Sb4Te2S (R-3m)

The starting structure is a calculated one, made by putting other elements into a structure from the Materials Project or the Crystallography Open Database and relaxing it with the learned potential PET-OMat.

r2SCAN+D3(BJ): meta-GGA DFT, gave the structure
HSE06+D3(BJ): hybrid DFT, relaxed for itself
rVV10: plane-wave DFT, relaxed for itself
PET-OMat-S+D3(BJ): machine-learned potential, relaxed for itself

Computing times, on virtual CPUs of a shared AMD EPYC server
Method | k-points | One run
r2SCAN+D3(BJ) | 7×7×7 | 77 s on 1 CPU
rVV10 | 7×7×7 | 43 s on 1 CPU
r2SCAN+D3(BJ)-ATM | 7×7×7 | 48 s on 1 CPU
HSE06+D3(BJ) | 4×4×4 | 1.7 min on 2 CPUs
PET-OMat-S+D3(BJ) | n/a | under 1 s on 1 CPU
One run is the wall time to compute the 7-atom cell from scratch, at fixed geometry with those k-points, plus any analysis of its bands, orbitals and charges, which differs between methods. Semilocal runs correct the energies, forces and stresses of HSE06+D3(BJ) for a coarse k-mesh, and a single run's time leaves them out.

The formation energy's elemental references include the S8 molecule. HSE06+D3(BJ): In tests on layered crystals, this functional made a layer's own lattice about 1% too small, and put the layers about 3% too close.

data_Sb4Te2S
_symmetry_space_group_name_H-M 'R-3m'
_symmetry_Int_Tables_number 166
_cell_length_a 4.192
_cell_length_b 4.192
_cell_length_c 41.868
_cell_angle_alpha 90
_cell_angle_beta 90
_cell_angle_gamma 120
loop_
_atom_site_label
_atom_site_fract_x
_atom_site_fract_y
_atom_site_fract_z
S1 0 0 0
Sb1 0 0 0.148
Sb2 0 0 0.2943
Te1 0 0 0.4135

At 0 K, rVV10 finds no imaginary vibration at the zone centre.

Property | r2SCAN+D3(BJ) | HSE06+D3(BJ) | rVV10 | PET-OMat-S+D3(BJ)
Formation energy (eV/atom) | −0.138 | −0.141 | −0.152 | −0.126
Volume per atom (Å³) | 30.34 | 27.94 | 31.65 | 29.20
Bulk modulus (GPa) | 31 | n/a | 36 | 39
Shear modulus (GPa) | 20 | n/a | 19 | 17
Highest TO phonon at Γ (cm⁻¹) | n/a | n/a | 187 | 183

It has no band gap in r2SCAN+D3(BJ). It has none in HSE06+D3(BJ) either.